Relaxed structures: K2PdCl4

Biaxial strain was applied to K2PdCl4 in the (100) plane. Positive strain is tensile. The atoms and the rest of the lattice relaxed, so that the only stress is the imposed one.

K2PdCl4 (P4/mmm), +1.2% biaxial strain in the (100) plane, relaxed in r2SCAN (VASP):
{"group": "Pmmm", "cell": {"a": 4.126, "b": 7.029, "c": 7.146}, "sites": [["Cl", "4u", 0, 0.2323, 0.2303], ["K", "1d", 0.5, 0, 0.5], ["K", "1f", 0.5, 0.5, 0], ["Pd", "1a", 0, 0, 0]]}

K2PdCl4 (P4/mmm), +1.2% biaxial strain in the (100) plane, relaxed in PBEsol (VASP):
{"group": "Pmmm", "cell": {"a": 4.142, "b": 6.95, "c": 7.069}, "sites": [["Cl", "4u", 0, 0.2323, 0.2303], ["K", "1d", 0.5, 0, 0.5], ["K", "1f", 0.5, 0.5, 0], ["Pd", "1a", 0, 0, 0]]}

K2PdCl4 (P4/mmm), +2.4% biaxial strain in the (100) plane, relaxed in r2SCAN (VASP):
{"group": "Pmmm", "cell": {"a": 4.175, "b": 6.998, "c": 7.231}, "sites": [["Cl", "4u", 0, 0.2325, 0.2284], ["K", "1d", 0.5, 0, 0.5], ["K", "1f", 0.5, 0.5, 0], ["Pd", "1a", 0, 0, 0]]}

K2PdCl4 (P4/mmm), +2.4% biaxial strain in the (100) plane, relaxed in PBEsol (VASP):
{"group": "Pmmm", "cell": {"a": 4.191, "b": 6.919, "c": 7.153}, "sites": [["Cl", "4u", 0, 0.2326, 0.2284], ["K", "1d", 0.5, 0, 0.5], ["K", "1f", 0.5, 0.5, 0], ["Pd", "1a", 0, 0, 0]]}

K2PdCl4 (P4/mmm), +3.6% biaxial strain in the (100) plane, relaxed in r2SCAN (VASP):
{"group": "Pmmm", "cell": {"a": 4.224, "b": 6.971, "c": 7.316}, "sites": [["Cl", "4u", 0, 0.2328, 0.2265], ["K", "1d", 0.5, 0, 0.5], ["K", "1f", 0.5, 0.5, 0], ["Pd", "1a", 0, 0, 0]]}

K2PdCl4 (P4/mmm), +3.6% biaxial strain in the (100) plane, relaxed in PBEsol (VASP):
{"group": "Pmmm", "cell": {"a": 4.24, "b": 6.891, "c": 7.236}, "sites": [["Cl", "4u", 0, 0.2329, 0.2265], ["K", "1d", 0.5, 0, 0.5], ["K", "1f", 0.5, 0.5, 0], ["Pd", "1a", 0, 0, 0]]}

K2PdCl4 (P4/mmm), +3.6% biaxial strain in the (100) plane, other dimensions held, relaxed in r2SCAN (VASP):
{"group": "Pmmm", "cell": {"a": 4.224, "b": 7.061, "c": 7.316}, "sites": [["Cl", "4u", 0, 0.2307, 0.226], ["K", "1d", 0.5, 0, 0.5], ["K", "1f", 0.5, 0.5, 0], ["Pd", "1a", 0, 0, 0]]}

K2PdCl4 (P4/mmm), +3.6% biaxial strain in the (100) plane, other dimensions held, relaxed in PBEsol (VASP):
{"group": "Pmmm", "cell": {"a": 4.24, "b": 6.985, "c": 7.236}, "sites": [["Cl", "4u", 0, 0.2306, 0.2259], ["K", "1d", 0.5, 0, 0.5], ["K", "1f", 0.5, 0.5, 0], ["Pd", "1a", 0, 0, 0]]}
